Trigonal SrPbS3 from first principles

SrPbS3 was built from SrSnS3 (R3m; itself made from Bi2Se3 by substitution) by replacing Sn by Pb.

Structure relaxed by PBEsol in the program GPAW. Relaxed separately: the machine-learned potential PET-MAD-S 1.6.

Computing times, on virtual CPUs of a shared server
Method | k-points | One run
PBEsol (GPAW) | 10×10×10 | 3.7 min on 8 CPUs
PET-MAD-S 1.6 | n/a | under 1 s on 1 CPU
One run is the wall time to compute the 5-atom cell from scratch, at fixed geometry with those k-points, plus any analysis of its bands, orbitals and charges, which differs between methods.

An atom moved by 0.9 Å as the cell relaxed, so its bonds may not be those that it was built with. The cell's proportions changed by 27% as it relaxed. A machine-learned potential finds that this structure, once disturbed, distorts and gains at least 218 meV per atom. The density of states is a broadened average over interpolated bands, and can be 20% or more from the value at the Fermi level itself. The formation energy's elemental references include the S8 molecule.

data_SrPbS3
_symmetry_space_group_name_H-M 'R3m'
_symmetry_Int_Tables_number 160
_cell_length_a 4.361
_cell_length_b 4.361
_cell_length_c 21.576
_cell_angle_alpha 90
_cell_angle_beta 90
_cell_angle_gamma 120
loop_
_atom_site_label
_atom_site_fract_x
_atom_site_fract_y
_atom_site_fract_z
S1 0 0 0.9989
S2 0 0 0.1696
S3 0 0 0.8292
Sr1 0 0 0.4119
Pb1 0 0 0.5903

Property | Method and value
Formation energy (eV/atom) | PBEsol gives −0.808, PET-MAD-S 1.6 gives −0.917
Volume per atom (Å³) | PBEsol gives 23.70, PET-MAD-S 1.6 gives 24.83
Density of states at E_F (states/eV per atom) | PBEsol gives 0.27

It has no band gap in PBEsol, and the states at the Fermi level are mainly S p.

At 0 K, PET-MAD-S 1.6 finds it unstable, with imaginary vibration at the zone centre (down to 384i cm⁻¹).